Crystal record: NaAlPb (P4/nmm)

NaAlPb was built from NaAlGe (P4/nmm) by replacing Ge by Pb.

GPAW relaxed the cell in PBEsol, with GPAW's PBE PAW data sets, plane waves to 550 eV, Gaussian smearing of 0.1 eV. A copy was also relaxed with the machine-learned potential SevenNet-l3i5.

Computing times, on virtual CPUs of a shared server
Method | k-points | One run
PBEsol (GPAW) | 10×10×6 | 3.7 min on 2 CPUs
LAK (VASP) | 10×10×6 | not given
SevenNet-l3i5 | n/a | under 1 s on 1 CPU
One run is the wall time to compute the 6-atom cell from scratch, at fixed geometry with those k-points, plus any analysis of its bands, orbitals and charges, which differs between methods.

The density of states is a broadened average over interpolated bands, and can be 20% or more from the value at the Fermi level itself.

The crystal is tetragonal (P4/nmm). Its primitive cell in POSCAR format:
NaAlPb
1.0
4.4572 0 0
0 4.4572 0
0 0 7.8658
Na Al Pb
2 2 2
Direct
0.5 0 0.6539
0 0.5 0.3461
0 0 0
0.5 0.5 0
0.5 0 0.2345
0 0.5 0.7655

Method | Formation energy (eV/atom) | Volume per atom (Å³) | Density of states at E_F (states/eV per atom)
PBEsol | −0.047 | 26.04 | 0.20
SevenNet-l3i5 | −0.038 | 27.07 | n/a

It has no band gap in PBEsol, and the states at the Fermi level are mainly Pb p and Al s. With 13×13×7 k-points in place of 10×10×6, PBEsol gives a density of states at E_F of 0.27 states/eV per atom. Local-orbital PBE+D3(BJ) in the program CP2K has no result, as its relaxation didn't settle in 14 steps.

At 0 K, SevenNet-l3i5 finds it unstable, with imaginary vibration at the zone centre (down to 43i cm⁻¹).